Relaxed structures: SnSe

Films of SnSe with (110) faces were cut to different thicknesses. Each has the bulk's composition, and bare surfaces. The in-plane lattice was held at the bulk's, and all atoms relaxed.

The (110) surface of SnSe (Fm-3m), 6.3 Å film, relaxed in r2SCAN (VASP):
6
Lattice="4.2539 0 0 0 6.0159 0 0 0 17.2054" pbc="T T F"
Se 2.127 0 6.65
Sn 2.127 3.008 6.562
Sn 0 0 8.603
Se 0 3.008 8.603
Se 2.127 0 10.555
Sn 2.127 3.008 10.643

The (110) surface of SnSe (Fm-3m), 10.5 Å film, relaxed in r2SCAN (VASP):
10
Lattice="4.2539 0 0 0 6.0159 0 0 0 21.4107" pbc="T T F"
Se 2.127 0 6.613
Sn 2.127 3.008 6.568
Sn 0 0 8.491
Se 0 3.008 8.462
Se 2.127 0 10.705
Sn 2.127 3.008 10.705
Sn 0 0 12.92
Se 0 3.008 12.949
Se 2.127 0 14.798
Sn 2.127 3.008 14.843

The (110) surface of SnSe (Fm-3m), 14.7 Å film, relaxed in r2SCAN (VASP):
14
Lattice="4.2539 0 0 0 6.0159 0 0 0 25.6161" pbc="T T F"
Se 2.127 0 6.548
Sn 2.127 3.008 6.496
Se 0 3.008 8.347
Sn 0 0 8.391
Sn 2.127 3.008 10.738
Se 2.127 0 10.764
Sn 0 0 12.808
Se 0 3.008 12.808
Se 2.127 0 14.852
Sn 2.127 3.008 14.878
Sn 0 0 17.225
Se 0 3.008 17.269
Se 2.127 0 19.068
Sn 2.127 3.008 19.12

The (110) surface of SnSe (Fm-3m), 18.9 Å film, relaxed in r2SCAN (VASP):
18
Lattice="4.2539 0 0 0 6.0159 0 0 0 29.8214" pbc="T T F"
Sn 2.127 3.008 6.414
Se 2.127 0 6.48
Se 0 3.008 8.244
Sn 0 0 8.307
Sn 2.127 3.008 10.73
Se 2.127 0 10.766
Sn 0 0 12.736
Se 0 3.008 12.717
Se 2.127 0 14.911
Sn 2.127 3.008 14.911
Sn 0 0 17.086
Se 0 3.008 17.104
Se 2.127 0 19.055
Sn 2.127 3.008 19.092
Sn 0 0 21.514
Se 0 3.008 21.578
Se 2.127 0 23.341
Sn 2.127 3.008 23.407
